Relaxed structures: Ru2Al3

Films of Ru2Al3 with (101) faces were cut to different thicknesses. Each has the bulk's composition, and bare surfaces. The in-plane lattice was held at the bulk's, and all atoms relaxed.

Ru2Al3 (I4/mmm), relaxed in BLYP (SIESTA):
{"group": "I4/mmm", "cell": {"a": 3.156, "c": 14.585}, "sites": [["Al", "2a", 0, 0, 0], ["Al", "4e", 0, 0, 0.1939], ["Ru", "4e", 0, 0, 0.393]]}

The (101) surface of Ru2Al3 (I4/mmm), 6.0 Å film, relaxed in r2SCAN (VASP):
10
Lattice="3.0755 0 0 -1.5377 7.3057 0 0 0 18.3813" pbc="T T F"
Ru 1.538 1.148 6.687
Al 1.538 3.672 7.03
Al 1.538 6.713 7.816
Al 0 1.994 8.354
Ru 0 4.838 8.649
Ru 1.538 0.524 9.732
Al 1.538 3.368 10.027
Al 1.538 5.955 10.566
Al 0 1.691 11.351
Ru 0 4.214 11.695

The (101) surface of Ru2Al3 (I4/mmm), 6.0 Å film, relaxed in PBEsol (GPAW):
10
Lattice="3.0765 0 0 -1.5382 7.306 0 0 0 18.3813" pbc="T T F"
Ru 1.538 1.152 6.682
Al 1.538 3.681 7.008
Al 1.538 6.71 7.803
Al 0 1.997 8.353
Ru 0 4.839 8.644
Ru 1.538 0.524 9.737
Al 1.538 3.366 10.029
Al 1.538 5.959 10.578
Al 0 1.681 11.373
Ru 0 4.211 11.699

The (101) surface of Ru2Al3 (I4/mmm), 6.0 Å film, relaxed in BLYP (SIESTA):
10
Lattice="3.1565 0 0 -1.5782 7.4616 0 0 0 18.3813" pbc="T T F"
Ru 1.578 1.158 6.632
Al 1.578 3.735 6.918
Al 1.578 6.836 7.75
Al 0 2.016 8.333
Ru 0 4.923 8.57
Ru 1.578 0.554 9.811
Al 1.578 3.461 10.048
Al 1.578 6.103 10.631
Al 0 1.742 11.463
Ru 0 4.319 11.749

The (101) surface of Ru2Al3 (I4/mmm), 9.0 Å film, relaxed in r2SCAN (VASP):
15
Lattice="3.0755 0 0 -1.5377 7.3057 0 0 0 21.3888" pbc="T T F"
Ru 1.538 1.143 6.658
Al 1.538 3.673 7.072
Al 1.538 6.656 7.785
Al 0 1.984 8.349
Ru 0 4.794 8.718
Ru 1.538 0.452 9.589
Al 1.538 3.304 10.092
Al 1.538 6.01 10.694
Al 0 1.411 11.297
Ru 0 4.263 11.8
Ru 0 7.227 12.671
Al 1.538 2.73 13.04
Al 1.538 5.364 13.604
Al 0 1.042 14.317
Ru 0 3.571 14.731

The (101) surface of Ru2Al3 (I4/mmm), 9.0 Å film, relaxed in PBEsol (GPAW):
15
Lattice="3.0765 0 0 -1.5382 7.306 0 0 0 21.3888" pbc="T T F"
Ru 1.538 1.153 6.661
Al 1.538 3.688 7.047
Al 1.538 6.652 7.765
Al 0 1.997 8.352
Ru 0 4.797 8.721
Ru 1.538 0.445 9.581
Al 1.538 3.312 10.098
Al 1.538 6.01 10.694
Al 0 1.403 11.291
Ru 0 4.27 11.808
Ru 0 7.224 12.668
Al 1.538 2.718 13.037
Al 1.538 5.369 13.624
Al 0 1.027 14.342
Ru 0 3.562 14.727

The (101) surface of Ru2Al3 (I4/mmm), 9.0 Å film, relaxed in BLYP (SIESTA):
15
Lattice="3.1565 0 0 -1.5782 7.4616 0 0 0 21.3888" pbc="T T F"
Ru 1.578 1.139 6.575
Al 1.578 3.722 6.913
Al 1.578 6.766 7.694
Al 0 2.01 8.286
Ru 0 4.85 8.607
Ru 1.578 0.451 9.585
Al 1.578 3.381 10.069
Al 1.578 6.139 10.694
Al 0 1.434 11.32
Ru 0 4.364 11.803
Ru 0 7.427 12.781
Al 1.578 2.806 13.103
Al 1.578 5.511 13.695
Al 0 1.093 14.476
Ru 0 3.677 14.814

The (101) surface of Ru2Al3 (I4/mmm), 12.0 Å film, relaxed in r2SCAN (VASP):
20
Lattice="3.0755 0 0 -1.5377 7.3057 0 0 0 24.3964" pbc="T T F"
Ru 1.538 1.155 6.654
Al 1.538 3.668 7.08
Al 1.538 6.657 7.79
Al 0 1.985 8.361
Ru 0 4.786 8.725
Ru 1.538 0.447 9.573
Al 1.538 3.301 10.12
Al 1.538 5.977 10.679
Al 0 1.403 11.298
Ru 0 4.219 11.856
Ru 0 7.154 12.541
Al 1.538 2.664 13.098
Al 1.538 5.396 13.718
Al 0 0.766 14.277
Ru 0 3.62 14.823
Ru 0 6.587 15.671
Al 1.538 2.082 16.035
Al 1.538 4.716 16.606
Al 0 0.4 17.317
Ru 0 2.912 17.742

The (101) surface of Ru2Al3 (I4/mmm), 12.0 Å film, relaxed in PBEsol (GPAW):
20
Lattice="3.0765 0 0 -1.5382 7.306 0 0 0 24.3964" pbc="T T F"
Ru 1.538 1.16 6.659
Al 1.538 3.682 7.045
Al 1.538 6.652 7.77
Al 0 2.001 8.362
Ru 0 4.786 8.723
Ru 1.538 0.443 9.568
Al 1.538 3.31 10.124
Al 1.538 5.976 10.672
Al 0 1.401 11.295
Ru 0 4.227 11.865
Ru 0 7.147 12.531
Al 1.538 2.666 13.102
Al 1.538 5.397 13.724
Al 0 0.758 14.272
Ru 0 3.624 14.829
Ru 0 6.587 15.673
Al 1.538 2.066 16.035
Al 1.538 4.721 16.626
Al 0 0.386 17.351
Ru 0 2.907 17.738

The (101) surface of Ru2Al3 (I4/mmm), 12.0 Å film, relaxed in BLYP (SIESTA):
20
Lattice="3.1565 0 0 -1.5782 7.4616 0 0 0 24.3964" pbc="T T F"
Ru 1.578 1.154 6.529
Al 1.578 3.725 6.885
Al 1.578 6.772 7.657
Al 0 2.012 8.254
Ru 0 4.849 8.589
Ru 1.578 0.447 9.524
Al 1.578 3.374 10.055
Al 1.578 6.099 10.641
Al 0 1.43 11.273
Ru 0 4.294 11.829
Ru 0 7.321 12.568
Al 1.578 2.724 13.124
Al 1.578 5.517 13.755
Al 0 0.78 14.342
Ru 0 3.707 14.872
Ru 0 6.767 15.807
Al 1.578 2.142 16.143
Al 1.578 4.844 16.739
Al 0 0.429 17.512
Ru 0 3 17.867
